Relaxed structures: CsTlIn2I4

A uniaxial stress strained CsTlIn2I4 along [010]. Positive strain is tensile. Indices refer to the conventional cell of the ordered crystal (P2/m). On the hexagonal axes of the simpler crystal in which Cs and Tl aren't told apart, [010] is of the type <11-20>. The atoms and the rest of the lattice relaxed, so that the only stress is the imposed one.

CsTlIn2I4 (P2/m), -1% uniaxial strain along [010], relaxed in r2SCAN:
{"group": "P2/m", "cell": {"a": 8.855, "b": 5.038, "c": 8.87, "beta": 108.93}, "sites": [["Cs", "1a", 0, 0, 0], ["I", "2m", 0.2605, 0, 0.7426], ["I", "2n", 0.2698, 0.5, 0.2681], ["In", "1e", 0.5, 0.5, 0], ["In", "1g", 0.5, 0, 0.5], ["Tl", "1f", 0, 0.5, 0.5]]}

CsTlIn2I4 (P2/m), -1% uniaxial strain along [010], relaxed in PBEsol:
{"group": "P2/m", "cell": {"a": 8.657, "b": 4.913, "c": 8.666, "beta": 108.82}, "sites": [["Cs", "1a", 0, 0, 0], ["I", "2m", 0.2572, 0, 0.7387], ["I", "2n", 0.2684, 0.5, 0.2708], ["In", "1f", 0, 0.5, 0.5], ["In", "1g", 0.5, 0, 0.5], ["Tl", "1e", 0.5, 0.5, 0]]}

CsTlIn2I4 (P2/m), -0.5% uniaxial strain along [010], relaxed in r2SCAN:
{"group": "P2/m", "cell": {"a": 8.843, "b": 5.063, "c": 8.858, "beta": 109.13}, "sites": [["Cs", "1a", 0, 0, 0], ["I", "2m", 0.2605, 0, 0.7426], ["I", "2n", 0.2699, 0.5, 0.2681], ["In", "1e", 0.5, 0.5, 0], ["In", "1g", 0.5, 0, 0.5], ["Tl", "1f", 0, 0.5, 0.5]]}

CsTlIn2I4 (P2/m), -0.5% uniaxial strain along [010], relaxed in PBEsol:
{"group": "P2/m", "cell": {"a": 8.646, "b": 4.938, "c": 8.655, "beta": 109.02}, "sites": [["Cs", "1a", 0, 0, 0], ["I", "2m", 0.2572, 0, 0.7386], ["I", "2n", 0.2685, 0.5, 0.2709], ["In", "1f", 0, 0.5, 0.5], ["In", "1g", 0.5, 0, 0.5], ["Tl", "1e", 0.5, 0.5, 0]]}

CsTlIn2I4 (P2/m), +0.5% uniaxial strain along [010], relaxed in r2SCAN:
{"group": "P2/m", "cell": {"a": 8.818, "b": 5.114, "c": 8.834, "beta": 109.53}, "sites": [["Cs", "1a", 0, 0, 0], ["I", "2m", 0.2606, 0, 0.7425], ["I", "2n", 0.27, 0.5, 0.2682], ["In", "1e", 0.5, 0.5, 0], ["In", "1g", 0.5, 0, 0.5], ["Tl", "1f", 0, 0.5, 0.5]]}

CsTlIn2I4 (P2/m), +0.5% uniaxial strain along [010], relaxed in PBEsol:
{"group": "P2/m", "cell": {"a": 8.622, "b": 4.988, "c": 8.631, "beta": 109.43}, "sites": [["Cs", "1a", 0, 0, 0], ["I", "2m", 0.2573, 0, 0.7386], ["I", "2n", 0.2686, 0.5, 0.2711], ["In", "1f", 0, 0.5, 0.5], ["In", "1g", 0.5, 0, 0.5], ["Tl", "1e", 0.5, 0.5, 0]]}

CsTlIn2I4 (P2/m), +1% uniaxial strain along [010], relaxed in r2SCAN:
{"group": "P2/m", "cell": {"a": 8.806, "b": 5.14, "c": 8.821, "beta": 109.73}, "sites": [["Cs", "1a", 0, 0, 0], ["I", "2m", 0.2607, 0, 0.7424], ["I", "2n", 0.2701, 0.5, 0.2682], ["In", "1e", 0.5, 0.5, 0], ["In", "1g", 0.5, 0, 0.5], ["Tl", "1f", 0, 0.5, 0.5]]}

CsTlIn2I4 (P2/m), +1% uniaxial strain along [010], relaxed in PBEsol:
{"group": "P2/m", "cell": {"a": 8.61, "b": 5.012, "c": 8.619, "beta": 109.64}, "sites": [["Cs", "1a", 0, 0, 0], ["I", "2m", 0.2573, 0, 0.7385], ["I", "2n", 0.2687, 0.5, 0.2712], ["In", "1f", 0, 0.5, 0.5], ["In", "1g", 0.5, 0, 0.5], ["Tl", "1e", 0.5, 0.5, 0]]}

CsTlIn2I4 (P2/m), +1% uniaxial strain along [010], other dimensions held, relaxed in r2SCAN:
{"group": "P2/m", "cell": {"a": 8.83, "b": 5.14, "c": 8.846, "beta": 109.33}, "sites": [["Cs", "1a", 0, 0, 0], ["I", "2m", 0.2606, 0, 0.7423], ["I", "2n", 0.27, 0.5, 0.2681], ["In", "1e", 0.5, 0.5, 0], ["In", "1g", 0.5, 0, 0.5], ["Tl", "1f", 0, 0.5, 0.5]]}

CsTlIn2I4 (P2/m), +1% uniaxial strain along [010], other dimensions held, relaxed in PBEsol:
{"group": "P2/m", "cell": {"a": 8.634, "b": 5.012, "c": 8.643, "beta": 109.23}, "sites": [["Cs", "1a", 0, 0, 0], ["I", "2m", 0.2573, 0, 0.7386], ["I", "2n", 0.2687, 0.5, 0.2711], ["In", "1f", 0, 0.5, 0.5], ["In", "1g", 0.5, 0, 0.5], ["Tl", "1e", 0.5, 0.5, 0]]}
